Relaxed structures: KSn3P3

A uniaxial stress strained KSn3P3 along [010]. Positive strain is tensile. Indices refer to the conventional cell of the ordered crystal (Pnma). The atoms and the rest of the lattice relaxed, so that the only stress is the imposed one.

KSn3P3 (Pnma), -1.2% uniaxial strain along [010], relaxed in PBE (VASP):
{"group": "Pnma", "cell": {"a": 10.45, "b": 3.958, "c": 19.905}, "sites": [["K", "4c", 0.2429, 0.25, 0.5522], ["P", "4c", 0.0188, 0.75, 0.6314], ["P", "4c", 0.1798, 0.25, 0.9244], ["P", "4c", 0.1996, 0.75, 0.222], ["Sn", "4c", 0.033, 0.75, 0.8808], ["Sn", "4c", 0.1318, 0.75, 0.3453], ["Sn", "4c", 0.144, 0.75, 0.7439]]}

KSn3P3 (Pnma), -2.4% uniaxial strain along [010], relaxed in PBE (VASP):
{"group": "Pnma", "cell": {"a": 10.535, "b": 3.91, "c": 19.936}, "sites": [["K", "4c", 0.2433, 0.25, 0.5532], ["P", "4c", 0.0189, 0.75, 0.632], ["P", "4c", 0.182, 0.25, 0.9248], ["P", "4c", 0.2012, 0.75, 0.2223], ["Sn", "4c", 0.0344, 0.75, 0.8818], ["Sn", "4c", 0.1321, 0.75, 0.345], ["Sn", "4c", 0.1424, 0.75, 0.7446]]}

KSn3P3 (Pnma), -3.6% uniaxial strain along [010], relaxed in PBE (VASP):
{"group": "Pnma", "cell": {"a": 10.623, "b": 3.862, "c": 19.972}, "sites": [["K", "4c", 0.2438, 0.25, 0.5548], ["P", "4c", 0.0191, 0.75, 0.6328], ["P", "4c", 0.1847, 0.25, 0.9253], ["P", "4c", 0.2032, 0.75, 0.2228], ["Sn", "4c", 0.0365, 0.75, 0.8831], ["Sn", "4c", 0.1322, 0.75, 0.3447], ["Sn", "4c", 0.1407, 0.75, 0.7456]]}

KSn3P3 (Pnma), -3.6% uniaxial strain along [010], other dimensions held, relaxed in PBE (VASP):
{"group": "Pnma", "cell": {"a": 10.356, "b": 3.862, "c": 19.877}, "sites": [["K", "4c", 0.2413, 0.25, 0.5519], ["P", "4c", 0.0192, 0.75, 0.6297], ["P", "4c", 0.1756, 0.25, 0.9251], ["P", "4c", 0.1988, 0.75, 0.2225], ["Sn", "4c", 0.0265, 0.75, 0.8802], ["Sn", "4c", 0.1346, 0.75, 0.3463], ["Sn", "4c", 0.1404, 0.75, 0.7438]]}
